SrSnSe2 (R-3m)

This crystal was built from PbZnS2 (R-3m; itself made from PbTe by substitution) by replacing Zn by Sn, then replacing S by Se, then replacing Pb by Sr.

The geometry is from PBE (VASP, 450 eV cutoff) under symmetry constraints. Single-point runs followed with r2SCAN+rVV10 (VASP) and LDA (GPAW). Values from the machine-learned potential PET-OMat-S follow a separate relaxation.

Computing times, on virtual CPUs of a shared server
Method | k-points | One run
PBE (VASP) | 9×9×9 | not given
LDA (GPAW) | 9×9×9 | 5.8 min on 2 CPUs
r2SCAN+rVV10 (VASP) | 9×9×9 | not given
PET-OMat-S | n/a | under 1 s on 1 CPU
One run is the wall time to compute the 4-atom cell from scratch, at fixed geometry with those k-points, plus any analysis of its bands, orbitals and charges, which differs between methods.

The crystal is trigonal (R-3m). Its primitive cell in JSON:
{"lattice_angstrom": [[-4.39, 0.0, 0.0], [2.195, -3.8018, 0.0], [2.195, 1.2673, 7.1925]], "species": ["Se", "Se", "Sn", "Sr"], "fractional": [[0.4965, 0.2483, 0.7448], [0.5035, 0.7517, 0.2552], [0.0, 0.5, 0.5], [0.0, 0.0, 0.0]]}

Sr has 6 Se at 3.13 Å; Sn has 6 Se at 3.09 Å.

Property | Method and value
Band gap (eV) | PBE gives 1.08, r2SCAN+rVV10 gives 1.34, LDA gives 0.97
Formation energy (eV/atom) | PBE gives −1.208, PET-OMat-S gives −1.211
Volume per atom (Å³) | PBE gives 30.01, PET-OMat-S gives 30.03
Bulk modulus (GPa) | PET-OMat-S gives 44
Harmonic-mean electron mass (m_e) | PBE gives 0.211, LDA gives 0.196
Harmonic-mean hole mass (m_e) | PBE gives 0.33, LDA gives 0.33
Highest TO phonon at Γ (cm⁻¹) | PBE gives 143, PET-OMat-S gives 143

In PBE the gap is direct; the valence edge is mainly Se p and Sn s; the conduction edge is mainly Sn p and Se s.

At 0 K, PBE finds no imaginary vibration at the zone centre.